Relaxed structures: SrPdAgSi2

Films of SrPdAgSi2 with (100) faces were cut to different thicknesses. Each has the bulk's composition, and bare surfaces. The in-plane lattice was held at the bulk's, and all atoms relaxed.

The (100) surface of SrPdAgSi2 (I-4m2), 4.3 Å film, relaxed in r2SCAN:
10
Lattice="4.3695 0 0 0 10.064 0 0 0 15.1642" pbc="T T F"
Ag 0 2.138 6.118
Si 2.185 0.92 6.199
Sr 2.185 5.503 6.434
Si 2.185 8.774 6.915
Pd 0 7.825 7.414
Pd 2.185 2.793 7.75
Si 0 3.742 8.249
Sr 0 0.471 8.731
Si 0 5.952 8.965
Ag 2.185 7.17 9.046

The (100) surface of SrPdAgSi2 (I-4m2), 4.3 Å film, relaxed in PBEsol:
10
Lattice="4.3243 0 0 0 10.0049 0 0 0 15.1642" pbc="T T F"
Si 2.162 0.949 6.212
Ag 0 2.165 6.172
Sr 2.162 5.423 6.452
Si 2.162 8.71 6.849
Pd 0 7.764 7.342
Pd 2.162 2.762 7.822
Si 0 3.708 8.315
Sr 0 0.42 8.712
Si 0 5.952 8.953
Ag 2.162 7.168 8.992

The (100) surface of SrPdAgSi2 (I-4m2), 6.5 Å film, relaxed in r2SCAN:
15
Lattice="4.3695 0 0 0 10.064 0 0 0 17.3285" pbc="T T F"
Si 2.185 8.782 6.255
Sr 2.185 5.152 6.437
Si 2.185 1.076 6.524
Ag 0 2.352 6.683
Pd 0 7.706 6.714
Pd 2.185 2.568 8.664
Si 0 3.936 8.664
Si 0 6.29 8.664
Ag 2.185 7.568 8.664
Sr 0 10.012 8.664
Ag 0 2.352 10.645
Pd 0 7.706 10.614
Si 2.185 1.076 10.804
Sr 2.185 5.152 10.891
Si 2.185 8.782 11.074

The (100) surface of SrPdAgSi2 (I-4m2), 6.5 Å film, relaxed in PBEsol:
15
Lattice="4.3243 0 0 0 10.0049 0 0 0 17.3285" pbc="T T F"
Si 2.162 8.72 6.284
Sr 2.162 5.113 6.457
Si 2.162 1.094 6.554
Ag 0 2.354 6.688
Pd 0 7.655 6.724
Pd 2.162 2.547 8.664
Si 0 3.895 8.664
Si 0 6.246 8.664
Ag 2.162 7.526 8.664
Sr 0 9.954 8.664
Ag 0 2.354 10.641
Pd 0 7.655 10.604
Si 2.162 1.094 10.774
Sr 2.162 5.113 10.871
Si 2.162 8.72 11.044

The (100) surface of SrPdAgSi2 (I-4m2), 8.7 Å film, relaxed in r2SCAN:
20
Lattice="4.3695 0 0 0 10.064 0 0 0 19.4927" pbc="T T F"
Sr 2.185 5.242 6.438
Si 2.185 8.738 6.374
Si 2.185 1.013 6.509
Ag 0 2.297 6.579
Pd 0 7.694 6.809
Si 0 3.92 8.495
Pd 2.185 2.524 8.552
Si 0 6.279 8.749
Sr 0 10.037 8.727
Ag 2.185 7.608 8.785
Si 2.185 1.247 10.744
Ag 0 2.576 10.708
Sr 2.185 5.005 10.765
Pd 0 7.556 10.941
Si 2.185 8.952 10.998
Pd 2.185 2.662 12.684
Ag 2.185 7.329 12.914
Si 0 6.045 12.984
Sr 0 0.21 13.055
Si 0 3.706 13.118

The (100) surface of SrPdAgSi2 (I-4m2), 8.7 Å film, relaxed in PBEsol:
20
Lattice="4.3243 0 0 0 10.0049 0 0 0 19.4927" pbc="T T F"
Si 2.162 8.693 6.4
Si 2.162 1.048 6.531
Sr 2.162 5.181 6.461
Ag 0 2.313 6.595
Pd 0 7.641 6.819
Si 0 3.869 8.532
Pd 2.162 2.513 8.582
Sr 0 9.982 8.721
Si 0 6.233 8.754
Ag 2.162 7.554 8.767
Si 2.162 1.231 10.739
Ag 0 2.551 10.725
Sr 2.162 4.98 10.772
Pd 0 7.515 10.911
Si 2.162 8.872 10.961
Pd 2.162 2.639 12.674
Ag 2.162 7.316 12.898
Sr 0 0.179 13.032
Si 0 6.05 12.961
Si 0 3.69 13.093
